Relaxed structures from a DFT study of Si on F's site in MgF2 (P42/mnm)

They can include metastable forms and reference structures, such as a clean host or a free molecule. Learned potentials proposed many of the starting structures, and made any amorphous part.

A periodic cell (F51Mg26Si, charge -3), relaxed in r2SCAN:
78
Lattice="9.2388 0 -3.0447 0 4.6194 -9.1341 4.6194 9.2388 0" pbc="T T T"
Mg 7.181 6.906 -10.744
F 8.35 10.172 -10.602
Mg 11.49 11.467 -10.59
F 10.115 12.939 -10.644
F 7.829 4.998 -10.421
F 10.677 8.842 -10.283
Mg 9.24 4.589 -9.181
Mg 4.602 4.69 -9.146
F 5.964 6.088 -9.077
F 3.369 7.8 -9.086
F 7.929 7.83 -9.065
Mg 4.656 9.219 -9.107
Mg 9.282 9.286 -9.086
F 6.06 10.616 -9.14
F 7.854 12.453 -9.118
F 10.667 5.997 -9.046
F 10.474 10.874 -8.99
F 12.576 12.235 -9.042
F 5.573 3.825 -7.626
F 3.648 5.524 -7.614
F 8.288 5.47 -7.64
Mg 6.94 6.922 -7.627
Mg 2.223 7.047 -7.61
F 5.627 8.391 -7.553
F 10.281 8.421 -7.605
F 3.754 10.126 -7.579
F 8.3 10.109 -7.564
F 12.893 10.053 -7.592
Mg 6.923 11.528 -7.621
F 5.465 12.828 -7.626
Mg 11.543 11.576 -7.541
F 10.487 6.244 -6.251
F 3.212 3.217 -6.157
F 7.918 3.225 -6.125
Mg 4.592 4.652 -6.121
Mg 9.3 4.651 -6.141
F 6.016 6.061 -6.077
F 3.414 7.714 -6.055
F 7.898 7.816 -6.111
Mg 4.647 9.24 -6.053
Mg 9.332 9.211 -6.075
F 6.04 10.64 -6.074
F 10.581 10.704 -6.111
F 10.727 4.27 -4.936
F 5.493 3.603 -4.799
F 12.449 9.632 -4.821
Mg 2.395 2.325 -4.588
F 0.986 3.732 -4.612
F 8.379 5.563 -4.628
Mg 11.534 6.723 -4.633
Mg 2.408 6.905 -4.596
Mg 6.977 6.944 -4.577
F 5.609 8.363 -4.558
F 8.345 10.089 -4.606
Mg 7.165 2.284 -4.484
F 3.746 5.419 -4.528
F 10.15 8.265 -4.542
F 1.431 1.399 -3.182
Si 9.529 2.131 -3.075
F 3.439 3.091 -3.108
F 7.091 3.825 -3.089
Mg 4.953 4.418 -3.055
F 6.024 6.105 -3.072
F 3.368 7.608 -3.09
F 12.429 7.553 -3.057
Mg 13.599 9.049 -3.054
F 5.986 1.442 -3.046
Mg 9.216 4.58 -3.042
F 10.533 6.055 -3.023
F 7.871 7.842 -3.04
Mg 4.633 9.221 -2.999
Mg 9.273 9.261 -3.042
F 3.84 5.444 -1.566
F 3.667 0.896 -1.541
Mg 2.281 2.457 -1.541
Mg 6.949 6.939 -1.524
F 5.503 8.246 -1.51
F 5.564 3.6 -1.332

A periodic cell (F51Mg26Si, charge -1), relaxed in r2SCAN:
78
Lattice="9.2388 0 -3.0447 0 4.6194 -9.1341 4.6194 9.2388 0" pbc="T T T"
Mg 13.71 13.59 -12.031
Mg 7.04 6.867 -10.705
F 10.229 8.346 -10.573
F 8.354 10.187 -10.599
Mg 11.521 11.519 -10.608
F 10.132 12.929 -10.649
F 7.911 5.014 -10.434
Mg 4.634 4.633 -9.153
Mg 9.238 4.556 -9.104
F 10.661 5.999 -9.111
F 5.975 6.055 -9.095
F 3.308 7.819 -9.055
F 7.904 7.796 -9.14
Mg 4.645 9.232 -9.11
Mg 9.253 9.239 -9.116
F 6.046 10.631 -9.131
F 10.621 10.645 -9.089
F 7.855 12.454 -9.113
F 12.558 12.252 -9.037
F 5.562 3.71 -7.63
F 3.694 5.487 -7.63
F 8.295 5.486 -7.636
Mg 2.364 6.897 -7.598
Mg 6.937 6.925 -7.633
F 5.598 8.377 -7.577
F 10.248 8.397 -7.643
F 3.707 10.122 -7.596
F 8.357 10.119 -7.584
F 12.947 10.068 -7.568
Mg 6.968 11.504 -7.604
Mg 11.566 11.507 -7.552
F 5.521 12.829 -7.543
F 10.515 6.234 -6.251
F 3.229 3.214 -6.13
F 7.912 3.232 -6.088
Mg 4.605 4.635 -6.122
Mg 9.299 4.672 -6.148
F 6.011 6.044 -6.1
F 3.308 7.801 -6.099
F 7.886 7.828 -6.125
Mg 9.326 9.196 -6.079
Mg 4.643 9.258 -6.076
F 6.052 10.622 -6.072
F 10.691 10.627 -6.035
F 10.674 4.264 -4.888
F 5.472 3.654 -4.74
Mg 2.379 2.306 -4.585
F 0.981 3.716 -4.577
F 8.361 5.585 -4.648
Mg 11.489 6.723 -4.607
Mg 2.392 6.958 -4.584
Mg 6.957 6.957 -4.596
F 5.581 8.347 -4.575
F 8.356 10.097 -4.602
F 12.965 10.102 -4.626
Mg 6.987 2.423 -4.516
F 3.754 5.518 -4.549
F 10.179 8.28 -4.536
F 1.445 1.422 -3.088
F 6.04 1.409 -3.085
Si 9.53 2.118 -3.144
F 3.42 3.146 -3.143
Mg 9.106 4.653 -3.087
F 6.015 6.126 -3.058
F 12.413 7.621 -3.088
F 7.164 3.825 -3.042
Mg 4.845 4.53 -3.048
F 10.55 6.007 -2.97
F 3.279 7.789 -3.007
F 7.859 7.849 -3.044
Mg 4.694 9.202 -3.024
Mg 9.264 9.253 -3.046
Mg 2.391 2.517 -1.579
F 3.802 5.481 -1.562
F 3.707 0.924 -1.53
Mg 6.95 6.952 -1.513
F 5.479 3.594 -1.385
F 5.528 8.309 -1.448

A periodic cell (F51Mg26Si, charge -1, atomic moments summing to 0.8 μB), relaxed in r2SCAN:
78
Lattice="9.2388 0 -3.0447 0 4.6194 -9.1341 4.6194 9.2388 0" pbc="T T T"
Mg 6.923 6.894 -10.656
F 8.335 10.118 -10.651
Mg 11.451 11.442 -10.588
F 10.129 12.937 -10.633
F 7.924 5.218 -10.484
F 10.42 8.656 -10.448
Mg 9.233 4.616 -9.18
F 7.904 7.797 -9.154
Mg 4.614 4.668 -9.128
F 5.923 6.134 -9.094
F 10.649 6.058 -9.111
F 3.502 7.864 -9.127
Mg 4.716 9.309 -9.125
Mg 9.223 9.278 -9.089
F 6.074 10.664 -9.137
F 12.497 12.329 -9.093
F 7.858 12.476 -9.127
F 10.535 10.744 -9.01
F 5.588 3.791 -7.613
F 8.27 5.488 -7.647
F 3.739 5.561 -7.576
Mg 6.941 6.945 -7.616
Mg 2.488 7.121 -7.57
F 5.637 8.42 -7.573
F 10.195 8.389 -7.6
F 3.708 10.107 -7.576
F 8.276 10.122 -7.585
F 12.942 10.12 -7.585
Mg 6.947 11.573 -7.606
Mg 11.567 11.567 -7.566
F 5.422 12.788 -7.59
F 10.537 6.114 -6.203
F 3.249 3.236 -6.115
Mg 4.647 4.639 -6.092
Mg 9.226 4.649 -6.149
F 6.029 6.061 -6.083
F 7.894 7.811 -6.099
Mg 9.258 9.243 -6.084
F 6.053 10.659 -6.077
F 10.534 10.733 -6.113
F 7.911 3.171 -6.05
F 3.368 7.835 -6.005
Mg 4.686 9.278 -6.046
F 10.428 4.032 -4.785
F 12.55 9.821 -4.754
Mg 2.336 2.329 -4.587
Mg 6.931 2.263 -4.564
F 0.936 3.737 -4.608
F 5.579 3.733 -4.615
F 3.726 5.512 -4.573
F 8.338 5.492 -4.581
Mg 11.461 6.807 -4.627
Mg 2.332 6.94 -4.587
Mg 6.981 6.924 -4.569
F 10.141 8.306 -4.573
F 8.329 10.128 -4.576
F 5.607 8.358 -4.543
F 3.363 3.217 -3.152
F 1.43 1.438 -3.097
Si 10.047 1.716 -3.071
Mg 9.333 4.487 -3.052
Mg 4.708 4.64 -3.072
F 6.072 6.022 -3.068
F 3.269 7.704 -3.068
Mg 13.583 8.872 -3.063
F 5.965 1.428 -3.05
F 7.685 3.333 -3.047
F 10.532 6.01 -3.042
F 12.317 7.558 -3.041
F 7.867 7.839 -3.039
Mg 4.637 9.226 -3.013
Mg 9.255 9.226 -3.048
F 3.751 0.937 -1.554
Mg 2.502 2.498 -1.576
F 3.714 5.479 -1.55
F 5.449 8.156 -1.558
F 5.596 3.762 -1.522
Mg 6.979 6.922 -1.536

A periodic cell (F51Mg26Si, charge +1), relaxed in r2SCAN:
78
Lattice="9.2388 0 -3.0447 0 4.6194 -9.1341 4.6194 9.2388 0" pbc="T T T"
F 10.182 8.251 -10.677
F 8.334 10.026 -10.653
F 10.246 12.992 -10.689
Mg 11.504 11.434 -10.644
Mg 6.851 7.092 -10.541
F 7.993 5.526 -10.347
F 10.635 6.055 -9.177
F 7.977 12.415 -9.155
F 12.543 12.384 -9.198
Mg 9.232 4.645 -9.117
Mg 4.663 4.672 -9.139
Si 1.043 5.074 -9.142
F 5.897 6.189 -9.072
F 3.285 7.87 -9.134
F 7.853 7.87 -9.069
Mg 9.298 9.173 -9.122
Mg 4.654 9.297 -9.105
F 10.619 10.619 -9.124
F 6.04 10.711 -9.121
F 5.608 3.77 -7.651
F 1.247 3.907 -7.716
Mg 11.571 11.556 -7.653
F 3.775 5.533 -7.569
F 8.329 5.532 -7.591
Mg 6.945 6.945 -7.56
Mg 2.458 6.971 -7.595
F 10.214 8.338 -7.575
F 5.59 8.397 -7.585
F 3.699 10.109 -7.593
F 8.349 10.085 -7.63
F 12.957 10.146 -7.621
Mg 7.062 11.516 -7.609
F 7.835 3.262 -6.151
F 3.306 3.187 -6.079
Mg 4.66 4.626 -6.095
Mg 9.251 4.603 -6.096
F 6.032 6.044 -6.055
F 10.627 5.999 -6.122
F 3.276 7.86 -6.054
Mg 4.669 9.27 -6.073
Mg 9.262 9.252 -6.09
F 6.03 10.712 -6.118
F 10.505 10.782 -6.149
F 7.9 7.822 -6.042
F 12.62 10.136 -4.886
Mg 6.854 2.46 -4.683
Mg 2.325 2.322 -4.566
F 10.163 3.643 -4.568
F 0.933 3.725 -4.594
F 3.697 5.536 -4.601
Mg 11.487 6.823 -4.592
Mg 2.334 6.931 -4.574
Mg 6.951 6.918 -4.551
F 10.23 8.368 -4.56
F 8.335 10.136 -4.553
F 5.535 3.81 -4.516
F 8.305 5.45 -4.547
F 5.599 8.377 -4.542
F 6.13 1.325 -3.066
F 3.254 3.25 -3.076
Mg 9.238 4.522 -3.052
F 12.358 7.665 -3.054
Mg 4.624 9.243 -3.058
Mg 9.212 9.197 -3.066
Mg 7.837 0.296 -3.041
F 1.414 1.419 -3.007
F 7.841 3.1 -3.044
Mg 4.578 4.721 -3.046
F 10.566 5.953 -3.046
F 5.988 6.108 -2.998
F 3.308 7.747 -3.003
F 7.92 7.76 -3.034
F 3.836 0.955 -1.589
Mg 2.443 2.354 -1.534
F 5.527 3.823 -1.548
F 3.672 5.503 -1.493
Mg 7.042 6.859 -1.508
F 5.854 8.513 -1.432

A periodic cell (F51Mg26Si, charge +3), relaxed in r2SCAN:
78
Lattice="9.2388 0 -3.0447 0 4.6194 -9.1341 4.6194 9.2388 0" pbc="T T T"
F 10.363 13.125 -10.803
F 8.202 5.516 -10.703
F 10.2 8.304 -10.694
Mg 7 7.141 -10.599
F 8.383 10.11 -10.609
Mg 11.589 11.386 -10.632
Mg 4.853 4.758 -9.16
F 10.645 6.03 -9.208
F 12.499 12.455 -9.217
F 7.614 12.741 -9.158
Si 1.619 4.656 -9.137
Mg 9.187 4.696 -9.137
F 6.084 6.178 -9.143
F 3.224 7.775 -9.136
F 7.942 7.878 -9.085
Mg 4.642 9.209 -9.111
Mg 9.357 9.196 -9.111
F 6.066 10.648 -9.117
F 10.631 10.671 -9.128
F 5.642 13.009 -7.821
F 5.535 3.735 -7.676
F 3.705 5.527 -7.684
F 8.323 5.563 -7.622
Mg 7.006 7.004 -7.561
F 10.246 8.341 -7.569
F 5.604 8.379 -7.584
F 3.701 10.018 -7.58
F 8.419 10.132 -7.626
F 12.94 10.165 -7.607
Mg 11.579 11.578 -7.635
Mg 2.434 7.051 -7.509
Mg 6.976 11.34 -7.528
F 3.196 3.218 -6.166
F 7.873 3.261 -6.149
Mg 4.611 4.637 -6.114
Mg 9.23 4.654 -6.112
F 10.607 6.04 -6.085
F 5.999 6.071 -6.122
Mg 9.336 9.262 -6.079
F 5.973 10.66 -6.061
F 10.659 10.706 -6.081
F 3.294 7.823 -5.994
F 7.94 7.855 -6.014
Mg 4.659 9.212 -6.028
Mg 2.279 2.342 -4.586
Mg 6.938 2.497 -4.645
F 10.163 3.714 -4.574
F 0.911 3.753 -4.612
F 5.528 3.776 -4.605
F 3.669 5.5 -4.593
F 8.309 5.523 -4.555
Mg 11.559 6.769 -4.577
Mg 6.912 6.929 -4.585
F 8.312 10.15 -4.611
Mg 2.333 6.907 -4.531
F 5.567 8.372 -4.475
F 12.812 10.141 -4.532
F 10.394 8.493 -4.367
F 3.277 3.192 -3.119
F 7.854 3.25 -3.063
Mg 4.603 4.627 -3.087
Mg 9.253 4.619 -3.061
F 5.958 6.036 -3.081
Mg 9.046 9.283 -3.067
Mg 11.898 9.315 -3.052
F 1.413 1.397 -2.97
F 5.999 1.499 -3.033
F 10.599 6.021 -3.029
F 12.549 7.587 -3.032
F 7.825 7.796 -2.962
Mg 4.547 9.301 -3.033
F 3.278 7.791 -2.949
Mg 2.381 2.454 -1.604
Mg 6.928 6.698 -1.595
F 3.705 0.912 -1.48
F 5.572 3.8 -1.534
F 3.679 5.404 -1.515
F 5.623 8.38 -1.312

A periodic cell (F51Mg26Si, charge -2, atomic moments summing to 0.4 μB), relaxed in r2SCAN:
78
Lattice="9.2388 0 -3.0447 0 4.6194 -9.1341 4.6194 9.2388 0" pbc="T T T"
Mg 7.068 6.897 -10.718
F 8.348 10.181 -10.592
Mg 11.496 11.487 -10.596
F 10.133 12.944 -10.64
F 7.885 5.066 -10.428
F 10.478 8.656 -10.36
Mg 9.239 4.575 -9.152
Mg 4.62 4.669 -9.141
F 10.641 6.021 -9.105
F 5.964 6.093 -9.093
F 3.397 7.821 -9.072
F 7.936 7.805 -9.125
Mg 4.665 9.255 -9.107
Mg 9.255 9.295 -9.07
F 6.053 10.641 -9.133
F 7.859 12.461 -9.112
F 10.541 10.788 -9.02
F 12.56 12.265 -9.048
F 5.583 3.789 -7.623
F 3.679 5.517 -7.609
F 8.284 5.471 -7.638
Mg 6.947 6.929 -7.632
Mg 2.328 7.009 -7.612
F 5.636 8.403 -7.569
F 10.26 8.423 -7.605
F 3.715 10.113 -7.576
F 8.299 10.118 -7.561
F 12.917 10.061 -7.597
Mg 6.934 11.541 -7.607
F 5.467 12.833 -7.604
Mg 11.563 11.553 -7.542
F 10.488 6.231 -6.256
F 3.224 3.218 -6.132
F 7.94 3.201 -6.088
Mg 4.611 4.64 -6.112
Mg 9.294 4.658 -6.145
F 6.022 6.057 -6.089
F 3.384 7.751 -6.067
F 7.904 7.812 -6.115
Mg 4.656 9.245 -6.064
Mg 9.318 9.217 -6.069
F 6.034 10.647 -6.069
F 10.585 10.709 -6.09
F 10.697 4.231 -4.931
F 12.562 9.761 -4.807
F 5.523 3.651 -4.743
Mg 2.372 2.311 -4.576
F 0.983 3.733 -4.604
F 8.38 5.546 -4.618
Mg 11.503 6.727 -4.63
Mg 2.379 6.926 -4.607
Mg 6.983 6.936 -4.582
F 5.612 8.355 -4.567
F 8.332 10.086 -4.59
Mg 7.076 2.317 -4.497
F 3.736 5.456 -4.544
F 10.169 8.281 -4.544
F 1.413 1.423 -3.111
F 5.994 1.43 -3.053
Si 9.612 2.075 -3.126
F 3.438 3.11 -3.128
Mg 4.872 4.493 -3.055
F 6.035 6.09 -3.068
F 12.408 7.57 -3.066
F 3.325 7.654 -3.079
F 7.202 3.77 -3.034
Mg 9.2 4.583 -3.029
F 10.543 6.03 -3.006
F 7.873 7.84 -3.04
Mg 13.619 9.008 -3.024
Mg 4.642 9.191 -3.029
Mg 9.269 9.248 -3.042
F 3.808 5.463 -1.567
F 3.698 0.909 -1.536
Mg 2.391 2.493 -1.544
Mg 6.954 6.946 -1.521
F 5.505 8.257 -1.51
F 5.525 3.629 -1.373

A periodic cell (F51Mg26Si, atomic moments summing to 0.4 μB), relaxed in r2SCAN:
78
Lattice="9.2388 0 -3.0447 0 4.6194 -9.1341 4.6194 9.2388 0" pbc="T T T"
F 8.328 10.075 -10.656
F 10.224 12.963 -10.672
F 10.196 8.336 -10.649
Mg 11.524 11.444 -10.626
Mg 6.852 7.053 -10.547
F 7.889 5.436 -10.324
Mg 9.28 4.632 -9.178
F 7.934 12.448 -9.159
F 12.541 12.362 -9.163
Mg 4.646 4.674 -9.134
Si 1.02 5.502 -9.111
F 10.641 6.083 -9.055
F 5.88 6.196 -9.057
F 3.293 7.878 -9.13
F 7.859 7.859 -9.088
Mg 9.269 9.213 -9.118
Mg 4.658 9.275 -9.098
F 6.059 10.643 -9.129
F 10.62 10.63 -9.113
F 5.616 3.775 -7.654
F 1.092 3.767 -7.586
F 8.328 5.517 -7.609
Mg 6.954 6.934 -7.568
F 5.592 8.38 -7.568
F 10.205 8.367 -7.573
F 3.71 10.107 -7.583
F 8.321 10.115 -7.629
F 12.962 10.131 -7.597
Mg 6.992 11.556 -7.626
Mg 11.584 11.552 -7.64
F 3.801 5.55 -7.546
Mg 2.442 6.975 -7.548
F 10.484 10.804 -6.162
F 3.321 3.19 -6.097
F 7.851 3.248 -6.129
Mg 4.668 4.623 -6.093
Mg 9.263 4.604 -6.12
F 6.056 6.027 -6.057
F 10.632 6.005 -6.104
F 7.902 7.827 -6.055
Mg 4.678 9.268 -6.05
Mg 9.252 9.271 -6.098
F 6.061 10.665 -6.103
F 3.286 7.87 -6.034
F 12.526 10.062 -4.911
Mg 6.86 2.43 -4.676
Mg 2.345 2.335 -4.6
F 0.948 3.728 -4.595
F 10.183 3.688 -4.576
F 3.722 5.542 -4.59
F 8.33 5.467 -4.568
Mg 11.516 6.833 -4.588
Mg 6.963 6.917 -4.553
F 5.596 8.343 -4.551
F 10.221 8.352 -4.573
F 5.537 3.777 -4.529
Mg 2.346 6.952 -4.546
F 8.37 10.147 -4.55
Mg 7.908 0.289 -3.051
F 6.156 1.307 -3.067
F 1.439 1.434 -3.122
F 3.27 3.259 -3.095
F 7.932 7.762 -3.05
Mg 9.234 9.184 -3.067
F 7.829 3.143 -3.042
Mg 9.243 4.559 -3.049
Mg 4.602 4.705 -3.047
F 6.048 6.018 -3.044
F 10.585 5.975 -3.043
F 3.295 7.739 -3.014
F 12.365 7.678 -3.04
Mg 4.677 9.229 -3.001
F 3.88 0.968 -1.609
Mg 2.448 2.34 -1.574
F 5.676 8.294 -1.601
F 5.524 3.782 -1.547
F 3.693 5.501 -1.498
Mg 6.981 6.895 -1.518

A periodic cell (F51Mg26Si, charge +2, atomic moments summing to 0.5 μB), relaxed in r2SCAN:
78
Lattice="9.2388 0 -3.0447 0 4.6194 -9.1341 4.6194 9.2388 0" pbc="T T T"
F 10.39 13.099 -10.815
F 10.205 8.281 -10.672
Mg 6.918 7.111 -10.555
F 8.348 10.035 -10.639
Mg 11.553 11.389 -10.639
F 8.08 5.504 -10.515
F 10.63 6.038 -9.181
F 7.971 12.426 -9.179
F 12.526 12.401 -9.209
Mg 4.71 4.663 -9.139
Mg 9.201 4.655 -9.1
Si 0.986 4.96 -9.145
F 5.973 6.144 -9.108
F 3.244 7.794 -9.135
F 7.902 7.845 -9.066
Mg 4.648 9.248 -9.112
Mg 9.312 9.185 -9.109
F 6.038 10.68 -9.122
F 10.61 10.655 -9.128
F 1.122 3.865 -7.792
F 5.6 3.767 -7.642
F 3.719 5.524 -7.628
F 8.312 5.529 -7.596
Mg 6.963 6.957 -7.557
F 10.239 8.342 -7.569
F 5.593 8.37 -7.594
F 3.682 10.03 -7.588
F 8.374 10.089 -7.613
F 12.949 10.152 -7.627
Mg 7.065 11.487 -7.626
Mg 11.57 11.564 -7.642
Mg 2.455 7.01 -7.53
F 3.266 3.215 -6.122
F 7.875 3.239 -6.148
Mg 4.634 4.647 -6.109
Mg 9.241 4.622 -6.096
F 10.602 6.031 -6.098
F 6.008 6.07 -6.073
Mg 4.685 9.248 -6.066
Mg 9.302 9.252 -6.084
F 6.012 10.711 -6.141
F 10.581 10.744 -6.111
F 3.299 7.837 -6.01
F 7.943 7.813 -6.016
Mg 6.9 2.487 -4.663
F 12.692 10.12 -4.714
Mg 2.306 2.329 -4.606
F 0.93 3.738 -4.593
F 10.179 3.68 -4.569
F 5.555 3.819 -4.566
F 3.687 5.524 -4.585
Mg 11.534 6.777 -4.583
F 8.316 10.13 -4.593
F 8.3 5.464 -4.545
Mg 2.334 6.916 -4.549
Mg 6.937 6.915 -4.55
F 5.598 8.383 -4.521
F 10.386 8.473 -4.414
F 3.286 3.209 -3.122
Mg 4.612 4.678 -3.065
Mg 4.581 9.265 -3.074
Mg 9.105 9.268 -3.059
F 1.408 1.411 -3.006
F 6.025 1.459 -3.049
F 7.864 3.149 -3.045
Mg 9.247 4.558 -3.049
F 10.574 5.993 -3.04
F 5.985 6.094 -2.997
F 12.52 7.567 -3.044
F 3.295 7.762 -2.975
F 7.897 7.778 -3.011
Mg 12.029 9.352 -3.043
Mg 2.425 2.407 -1.597
F 3.734 0.913 -1.517
F 5.543 3.795 -1.536
F 3.655 5.415 -1.514
Mg 7.029 6.824 -1.509
F 5.73 8.472 -1.363

A periodic cell (F51Mg26Si, charge +3), relaxed in r2SCAN:
78
Lattice="9.2388 0 -3.0447 0 4.6194 -9.1341 4.6194 9.2388 0" pbc="T T T"
Si 10.259 6.496 -10.949
F 8.596 5.748 -10.673
Mg 6.77 7.056 -10.671
F 8.308 10.078 -10.67
Mg 11.45 11.45 -10.682
F 10.192 12.952 -10.692
F 10.009 8.117 -10.628
F 10.562 6.072 -9.336
Mg 4.633 4.446 -9.183
F 7.84 7.808 -9.192
Mg 4.574 9.448 -9.221
F 5.96 10.763 -9.154
F 7.897 12.329 -9.166
F 12.423 12.38 -9.2
Mg 9.237 4.363 -9.059
F 3.395 7.798 -9.122
Mg 9.157 9.292 -9.08
F 10.589 10.594 -9.14
F 5.823 6.168 -9.015
F 0.904 3.767 -7.658
F 8.348 5.437 -7.697
F 10.15 8.304 -7.677
F 5.575 8.432 -7.655
F 5.6 3.698 -7.638
F 3.644 5.27 -7.642
Mg 7.146 6.935 -7.623
Mg 4.333 6.986 -7.632
F 3.662 10.12 -7.623
F 8.26 10.081 -7.569
F 12.925 10.147 -7.589
Mg 6.959 11.544 -7.619
Mg 11.538 11.504 -7.603
F 5.801 6.171 -6.318
F 10.617 6.026 -6.199
F 3.388 7.8 -6.161
F 3.255 3.14 -6.092
F 7.883 3.167 -6.1
Mg 4.66 4.447 -6.076
Mg 9.276 4.566 -6.101
F 7.881 7.801 -6.093
Mg 9.267 9.222 -6.077
Mg 4.625 9.399 -6.053
F 10.628 10.634 -6.081
F 5.963 10.76 -6.108
F 3.698 5.516 -4.684
F 8.23 5.509 -4.701
Mg 2.36 2.269 -4.553
Mg 6.952 2.269 -4.572
F 5.606 3.729 -4.553
Mg 11.455 6.895 -4.634
Mg 2.399 6.999 -4.597
Mg 6.903 6.987 -4.59
F 10.164 8.332 -4.57
F 5.566 8.412 -4.612
F 8.322 10.104 -4.567
F 0.988 3.689 -4.544
F 10.167 3.694 -4.503
F 12.995 10.111 -4.498
Mg 9.087 4.707 -3.159
F 3.291 3.219 -3.079
Mg 4.598 4.68 -3.11
F 10.559 5.954 -3.075
F 5.996 6.061 -3.103
F 12.388 7.7 -3.052
F 7.893 7.783 -3.066
Mg 9.231 9.228 -3.06
Mg 4.656 9.273 -3.061
F 1.429 1.439 -2.994
F 6.034 1.39 -2.994
F 7.849 3.197 -3.028
F 3.25 7.853 -3.043
Mg 2.424 2.389 -1.562
F 3.626 5.546 -1.607
Mg 6.953 6.906 -1.576
F 5.618 8.352 -1.575
F 3.689 0.874 -1.467
F 5.506 3.851 -1.529
Mg 4.532 8.926 -0.135

A periodic cell (F51Mg26Si, charge +2, atomic moments summing to 0.5 μB), relaxed in r2SCAN:
78
Lattice="9.2388 0 -3.0447 0 4.6194 -9.1341 4.6194 9.2388 0" pbc="T T T"
Mg 11.619 8.776 -10.766
F 8.337 5.506 -10.653
Mg 6.894 6.892 -10.696
F 9.806 8.305 -10.668
F 8.315 10.259 -10.681
Mg 11.515 11.636 -10.692
F 10.072 12.893 -10.732
F 3.253 8.123 -9.339
Mg 4.828 9.288 -9.261
F 10.747 10.4 -9.302
Mg 4.664 4.561 -9.212
F 6.002 5.968 -9.152
F 7.692 7.879 -9.159
F 6.121 10.665 -9.158
Mg 9.131 4.506 -9.118
Mg 9.052 9.263 -9.123
F 12.332 12.442 -9.144
F 7.809 12.525 -9.148
Si 2.007 6.039 -7.921
F 5.482 3.632 -7.664
F 8.359 5.551 -7.66
F 10.067 8.248 -7.704
F 3.749 10.152 -7.656
F 3.616 5.438 -7.64
Mg 6.909 6.909 -7.64
F 5.481 8.316 -7.649
F 8.386 10.218 -7.596
F 13.032 10.21 -7.637
Mg 11.539 11.477 -7.615
Mg 6.965 11.568 -7.624
F 5.395 12.798 -7.588
F 1.506 5.83 -6.264
F 10.696 5.964 -6.165
F 7.792 3.231 -6.119
F 3.191 3.292 -6.125
Mg 4.689 4.554 -6.082
Mg 9.238 4.598 -6.125
F 6.012 5.993 -6.144
F 7.776 7.877 -6.143
F 3.174 8.057 -6.084
Mg 9.246 9.183 -6.109
Mg 4.766 9.258 -6.05
F 10.69 10.536 -6.117
F 6.094 10.629 -6.123
F 3.76 5.607 -4.661
Mg 2.333 2.326 -4.612
Mg 6.914 2.264 -4.598
F 0.865 3.663 -4.601
F 5.519 3.659 -4.589
F 8.361 5.597 -4.646
Mg 6.925 6.949 -4.615
Mg 11.549 6.887 -4.643
Mg 2.356 6.989 -4.604
F 10.09 8.216 -4.576
F 8.368 10.184 -4.616
F 8.405 0.959 -4.526
F 10.085 3.665 -4.533
F 5.523 8.314 -4.543
F 6.036 1.316 -3.07
F 7.74 3.218 -3.088
F 3.213 3.328 -3.149
Mg 9.022 4.65 -3.103
Mg 4.648 4.675 -3.119
F 6.083 6.009 -3.091
F 12.362 7.808 -3.094
F 3.183 7.914 -3.068
F 7.795 7.899 -3.09
Mg 13.767 9.128 -3.051
Mg 9.194 9.255 -3.097
F 1.461 1.423 -3.046
Mg 4.637 9.285 -3.042
F 10.771 5.732 -2.918
Mg 2.394 2.457 -1.646
F 5.534 3.688 -1.631
F 3.826 5.636 -1.58
Mg 6.922 7.006 -1.572
F 3.694 0.976 -1.497
F 5.507 8.349 -1.514

A periodic cell (F51Mg26Si, charge +1), relaxed in r2SCAN:
78
Lattice="9.2388 0 -3.0447 0 4.6194 -9.1341 4.6194 9.2388 0" pbc="T T T"
Mg 6.955 6.895 -10.651
F 10.122 8.275 -10.708
F 10.218 12.864 -10.667
F 8.24 5.453 -10.636
F 8.311 10.166 -10.607
Mg 11.557 11.479 -10.631
Mg 9.236 4.58 -9.152
F 10.626 6.018 -9.18
F 7.82 7.841 -9.166
Mg 4.715 4.522 -9.122
F 5.956 6.075 -9.127
Mg 9.225 9.221 -9.117
F 10.635 10.585 -9.128
F 6.086 10.741 -9.143
F 12.445 12.434 -9.106
F 7.881 12.477 -9.118
Mg 4.756 9.442 -8.996
F 3.574 7.975 -8.743
F 0.904 3.747 -7.664
F 3.675 5.5 -7.667
F 8.298 5.536 -7.661
F 5.557 3.71 -7.589
Mg 11.475 6.881 -7.609
Mg 6.934 6.965 -7.606
F 10.111 8.296 -7.601
F 8.297 10.141 -7.61
F 12.91 10.115 -7.577
Mg 11.524 11.507 -7.607
Mg 6.956 11.602 -7.577
Mg 2.402 7.001 -7.538
F 5.705 8.489 -7.527
F 3.793 10.235 -7.51
F 3.23 3.24 -6.059
F 7.786 3.185 -6.094
Mg 4.615 4.638 -6.116
Mg 9.115 4.624 -6.136
F 10.607 5.903 -6.074
F 5.986 6.07 -6.104
F 7.862 7.815 -6.074
Mg 9.196 9.243 -6.087
F 10.516 10.68 -6.11
F 3.234 7.863 -6.004
Mg 4.658 9.26 -6.027
F 6.025 10.7 -6.027
F 12.579 9.917 -4.67
Mg 6.835 2.3 -4.584
F 5.561 3.794 -4.586
F 8.292 5.534 -4.577
F 3.696 5.562 -4.623
Mg 11.506 6.828 -4.567
Mg 6.925 6.956 -4.572
F 10.158 8.27 -4.621
Mg 2.317 2.33 -4.523
F 9.81 3.562 -4.535
F 0.886 3.699 -4.537
F 5.553 8.367 -4.503
F 8.287 10.108 -4.505
F 3.367 3.27 -3.165
Mg 4.652 4.762 -3.127
F 12.431 7.713 -3.056
F 7.888 7.807 -3.053
Mg 9.331 9.124 -3.091
Mg 13.683 9.201 -3.087
F 5.961 1.42 -3.022
F 7.72 3.255 -3.024
Mg 9.107 4.666 -2.998
F 10.625 5.915 -3.042
F 6.055 6.054 -3.012
F 3.204 7.662 -3.049
Mg 4.463 9.126 -3.037
F 1.166 1.455 -2.866
F 3.92 0.761 -1.554
F 5.477 8.3 -1.552
F 5.395 3.62 -1.493
F 3.718 5.436 -1.482
Mg 6.974 7.013 -1.513
Mg 3.661 2.622 -1.374
Si 1.29 1.957 -1.106
